Crystal record: NaBaZrBiO6 (P42/mmc)

NaBaZrBiO6 was derived from NaBaZrBiO6 (F-43m) by rearranging the Na and Ba atoms into a pattern of space group P42/mmc.

Method
The geometry is from PBE (VASP, 520 eV cutoff) under symmetry constraints. Single-point runs followed with the hybrid HSE06@PBE (GPAW). Values from the machine-learned potential MACE-MPA-0 follow a separate relaxation.

Computing times, on virtual CPUs of a shared server
Method | k-points | One run
PBE (VASP) | 3×3×2 | not given
HSE06@PBE (GPAW) | 2×2×1 | 2.8 min on 4 CPUs
MACE-MPA-0 | n/a | under 1 s on 1 CPU
One run is the wall time to compute the 20-atom cell from scratch, at fixed geometry with those k-points, plus any analysis of its bands, orbitals and charges, which differs between methods.

A machine-learned potential finds that this structure, once disturbed, distorts and gains at least 10 meV per atom. Spin-orbit coupling is left out of the properties listed below, though the crystal holds Bi.

Properties
Property | Method and value
Band gap (eV) | PBE gives 1.09, HSE06@PBE gives 2.75
Formation energy (eV/atom) | PBE gives −2.186, MACE-MPA-0 gives −2.297
Volume per atom (Å³) | PBE gives 14.92, MACE-MPA-0 gives 15.13

In PBE the gap is nearly direct in this ordered cell; the valence edge is mainly O p; the conduction edge is mainly O p, Bi s and Zr d. In GPAW, PBE gives a band gap of 1.18 eV.

Stability
At 0 K, MACE-MPA-0 finds it unstable, with imaginary vibration at the zone centre (down to 95i cm⁻¹). In PBE another ordering, of space group P4/nmm, lies 4 meV/atom lower.

Structure
{"space_group": "P42/mmc (No. 131)", "abc_angstrom": [5.949, 5.949, 8.433], "angles": [90, 90, 90], "sites": [["O", "8q", 0.2459, 0.2429, 0], ["O", "4i", 0.5, 0, 0.2485], ["Na", "2f", 0.5, 0.5, 0.25], ["Ba", "2e", 0, 0, 0.25], ["Zr", "2d", 0.5, 0, 0], ["Bi", "2c", 0, 0.5, 0]]}

Zr has 6 O at 2.09 to 2.10 Å; Bi has 6 O at 2.12 Å.